GaAsP2S6 (P21)

GaAsP2S6 was built from GaAsP2Se6 (P21; itself made from SnPSe3 by substitution) by replacing Se by S.

Structure relaxed by rev-vdW-DF2 in the program VASP. Also run on that structure: the hybrid HSE06@PBE (GPAW) and SCAN (GPAW).

Computing times, on virtual CPUs of a shared server
Method | k-points | One run
rev-vdW-DF2 (VASP) | 3×3×2 | not given
SCAN (GPAW) | 3×3×2 | 11 min on 6 CPUs
HSE06@PBE (GPAW) | 2×2×1 | 90 s on 4 CPUs
One run is the wall time to compute the 20-atom cell from scratch, at fixed geometry with those k-points, plus any analysis of its bands, orbitals and charges, which differs between methods.

The formation energy's elemental references include orthorhombic P and the S8 molecule.

Property | Method and value
Band gap (eV) | rev-vdW-DF2 gives 0.88, HSE06@PBE gives 1.54, SCAN gives 1.02
Formation energy (eV/atom) | rev-vdW-DF2 gives −0.282
Volume per atom (Å³) | rev-vdW-DF2 gives 22.17
Harmonic-mean electron mass (m_e) | rev-vdW-DF2 gives 0.895, SCAN gives 0.846
Harmonic-mean hole mass (m_e) | rev-vdW-DF2 gives 0.67, SCAN gives 0.68

In rev-vdW-DF2 the gap is nearly direct; the valence edge is mainly S p and Ga s; the conduction edge is mainly As p and S p.

{"space_group": "P21 (No. 4)", "abc_angstrom": [6.305, 7.314, 9.621], "angles": [90, 91.62, 90], "sites": [["P", "2a", 0.689, 0.1018, 0.3227], ["P", "2a", 0.1822, 0.385, 0.8167], ["Ga", "2a", 0.2961, 0.8929, 0.0055], ["As", "2a", 0.2038, 0.1084, 0.4067], ["S", "2a", 0.1267, 0.4996, 0.0016], ["S", "2a", 0.3854, 0.4976, 0.4937], ["S", "2a", 0.9199, 0.3039, 0.3157], ["S", "2a", 0.3793, 0.1742, 0.8047], ["S", "2a", 0.4167, 0.2108, 0.222], ["S", "2a", 0.0961, 0.8256, 0.3044]]}

As has 3 S at 2.38 to 2.43 Å.